Relaxed structures: BiAlO3

In BiAlO3, every Al atom was replaced by Sc, Ti, Mn or Ru. Each began in the structure of BiAlO3, and the atoms and the lattice relaxed within its symmetry.

BiScO3 (R3m), unstable to distortion according to a learned potential, relaxed in PBE (VASP):
{"group": "R3m", "cell": {"a": 5.892, "c": 7.554}, "sites": [["Bi", "3a", 0, 0, 0.5456], ["O", "9b", 0.0227, 0.5113, 0.4095], ["Sc", "3a", 0, 0, 0.9532]]}

BiTiO3 (R3m), unstable to distortion according to a learned potential, relaxed in PBE (VASP):
{"group": "R3m", "cell": {"a": 5.649, "c": 7.027}, "sites": [["Bi", "3a", 0, 0, 0.5039], ["O", "9b", 0.01, 0.505, 0.4254], ["Ti", "3a", 0, 0, 0.9471]]}

BiMnO3 (R3m), spin-polarized, unstable to distortion according to a learned potential, relaxed in PBE (VASP):
{"group": "R3m", "cell": {"a": 5.61, "c": 7.143}, "sites": [["Bi", "3a", 0, 0, 0.5245], ["Mn", "3a", 0, 0, 0.945], ["O", "9b", 0.0148, 0.5074, 0.4192]]}

BiRuO3 (R3m), spin-polarized, unstable to distortion according to a learned potential, relaxed in PBE (VASP):
{"group": "R3m", "cell": {"a": 5.781, "c": 6.969}, "sites": [["Bi", "3a", 0, 0, 0.5187], ["O", "9b", 0.0274, 0.5137, 0.4183], ["Ru", "3a", 0, 0, 0.9535]]}

BiTiO3 (R3m), held on the lattice of BiAlO3, relaxed in PBE (VASP):
{"group": "R3m", "cell": {"a": 5.42, "c": 6.803}, "sites": [["Bi", "3a", 0, 0, 0.4462], ["O", "9b", 0.0002, 0.5001, 0.4452], ["Ti", "3a", 0, 0, 0.9455]]}
